Hexagonal Sc3In2Ga3 from first principles

The starting structure is that of InGa3 (P6_3/mmc), with half of the Ga replaced by Sc in one ordered arrangement.

Method
We optimised the atoms and lattice with plane-wave LDA in GPAW, keeping the symmetry. We then ran MS2 (VASP) on the result. For comparison we relaxed it with the machine-learned potential MACE-MPA-0.

Computing times, on virtual CPUs of a shared server
Method | k-points | One run
LDA (GPAW) | 8×8×9 | 94 s on 8 CPUs
MS2 (VASP) | 8×8×9 | not given
MACE-MPA-0 | n/a | under 1 s on 1 CPU
One run is the wall time to compute the 8-atom cell from scratch, at fixed geometry with those k-points, plus any analysis of its bands, orbitals and charges, which differs between methods.

The density of states is a broadened average over interpolated bands, and can be 20% or more from the value at the Fermi level itself. The k-mesh alone can make changes of about 3% in the density of states, so its trend here is hardly resolved.

Structure
The crystal is hexagonal (P-6m2). Its primitive cell in extended XYZ format, in Å:
8
Lattice="6.3085 0 0 -3.1543 5.4633 0 0 0 4.5803" pbc="T T T"
Sc 1.603 4.568 0
Sc -1.603 4.568 0
Sc 0 1.792 0
Ga 1.396 0.806 2.29
Ga 4.912 0.806 2.29
Ga 3.154 3.851 2.29
In 3.154 1.821 0
In 0 3.642 2.29

Properties
Property | Method and value
Formation energy (eV/atom) | LDA gives −0.377, MACE-MPA-0 gives −0.309
Bulk modulus (GPa) | MACE-MPA-0 gives 58
Density of states within 0.4 eV of E_F (states/eV per atom) | LDA gives 0.80, MS2 gives 0.72

Stability
At 0 K, MACE-MPA-0 finds no imaginary vibration in a supercell of 64 atoms.